Computed properties of BiGaO3 (P21/c)

The starting structure is a calculated one from the Alexandria database (agm003705057).

The geometry is from HSE06 (our DFT code, 420 eV cutoff) under symmetry constraints. Single-point runs followed with the hybrid HISS+SOC (our DFT code). Values from r2SCAN (our DFT code) follow a separate relaxation.

Computing times, on virtual CPUs of a shared AMD EPYC server
Method | k-points | One run
HSE06 (our DFT code) | 3×4×3 | 70 s on 2 CPUs
HSE06 (VASP) | 2×3×2 | not given
r2SCAN (our DFT code) | 3×4×3 | 60 s on 1 CPU
r2SCAN+rVV10 (our DFT code) | 3×4×3 | 32 s on 1 CPU
mBEEF (VASP) | 3×4×3 | not given
HISS+SOC (our DFT code) | 2×3×2 | 4.2 min on 4 CPUs
One run is the wall time to compute the 20-atom cell from scratch, at fixed geometry with those k-points, plus any analysis of its bands, orbitals and charges, which differs between methods. Semilocal runs correct the energies, forces and stresses of HSE06 (VASP) and HISS+SOC (our DFT code) for a coarse k-mesh, and a single run's time leaves them out.

HISS is a doubly range-separated hybrid on PBE, with exact exchange only at middle range.

Band gap (eV): HSE06 gives 4.15, r2SCAN gives 3.57, HISS+SOC gives 4.49
Formation energy (eV/atom): HSE06 gives −1.491, r2SCAN gives −1.636
Volume per atom (Å³): HSE06 gives 14.74, r2SCAN gives 14.28
Harmonic-mean electron mass (m_e): r2SCAN gives 1.462, HISS+SOC gives 1.220

In HSE06 the gap is indirect; the conduction edge is mainly Bi p and O p.

A sample of this composition has been made, with a cell that fits Pcca (Belik et al., 2006).

At 0 K, PBEsol in our DFT code finds no imaginary vibration at the zone centre.

The crystal is monoclinic (P21/c). Its primitive cell in extended XYZ format, in Å:
20
Lattice="7.261 0 -0.2918 0 5.2179 0 -3.8712 0 7.9347" pbc="T T T"
O -2.708 0.728 7.694
O 6.097 4.49 -0.051
O 4.162 3.337 3.917
O -0.772 1.881 3.726
O -1.016 3.011 6.873
O 4.406 2.206 0.77
O 2.47 0.403 4.737
O 0.92 4.815 2.906
O 0.205 0.263 6.551
O 3.185 4.955 1.092
O 1.249 2.872 5.06
O 2.141 2.346 2.583
Ga -0.912 1.265 7.678
Ga 4.301 3.953 -0.036
Ga 2.366 3.873 3.932
Ga 1.024 1.344 3.711
Bi -0.826 3.724 4.839
Bi 4.216 1.493 2.803
Bi 2.28 1.115 6.771
Bi 1.109 4.102 0.872